Relaxed structures: HfZrO4

Films of HfZrO4 with (010) faces were cut to different thicknesses. Each has the bulk's composition, and bare surfaces. Indices refer to the conventional cell of the ordered crystal (Pmmn). On the tetragonal axes of the simpler crystal in which Zr and Hf aren't told apart, (010) is of the type {100}. The in-plane lattice was held at the bulk's, and all atoms relaxed.

The (010) surface of HfZrO4 (Pmmn), 3.6 Å film, relaxed in PBE (Quantum ESPRESSO):
12
Lattice="10.5226 0 0 0 3.6116 0 0 0 14.8028" pbc="T T F"
O 2.527 1.806 6.442
O 5.351 1.806 6.45
O 0.099 1.806 6.461
O 7.804 1.806 6.47
Hf 1.311 0 6.925
Zr 6.581 0 6.944
Zr 3.942 1.806 7.859
Hf 9.212 1.806 7.877
O 2.719 0 8.332
O 10.424 0 8.341
O 5.172 0 8.353
O 7.996 0 8.361

The (010) surface of HfZrO4 (Pmmn), 5.4 Å film, relaxed in PBE (Quantum ESPRESSO):
18
Lattice="10.5226 0 0 0 3.6116 0 0 0 16.6055" pbc="T T F"
O 2.329 1.806 6.331
O 7.596 1.806 6.337
O 5.119 1.806 6.565
O 10.389 1.806 6.567
Hf 1.318 0 6.663
Zr 6.584 0 6.652
O 0.089 0 8.303
O 2.682 0 8.303
O 5.367 0 8.303
O 7.983 0 8.303
Zr 4.051 1.806 8.303
Hf 9.319 1.806 8.303
Hf 1.318 0 9.943
Zr 6.584 0 9.954
O 5.119 1.806 10.04
O 10.389 1.806 10.038
O 2.329 1.806 10.275
O 7.596 1.806 10.268

The (010) surface of HfZrO4 (Pmmn), 7.2 Å film, relaxed in PBE (Quantum ESPRESSO):
24
Lattice="10.5226 0 0 0 3.6116 0 0 0 18.4083" pbc="T T F"
O 2.993 1.806 6.346
O 0.563 1.806 6.423
O 5.817 1.806 6.393
O 8.269 1.806 6.368
Hf 1.851 0 6.783
Zr 7.121 0 6.779
Zr 4.437 1.806 7.849
Hf 9.695 1.806 7.876
O 3.314 0 8.147
O 8.593 0 8.157
O 5.841 0 8.347
O 0.576 0 8.357
O 4.682 1.806 10.062
O 9.947 1.806 10.052
O 1.93 1.806 10.251
O 7.208 1.806 10.261
Hf 0.827 0 10.533
Zr 6.086 0 10.559
Zr 3.402 1.806 11.629
Hf 8.672 1.806 11.626
O 2.253 0 12.041
O 4.706 0 12.015
O 9.959 0 11.985
O 7.529 0 12.062
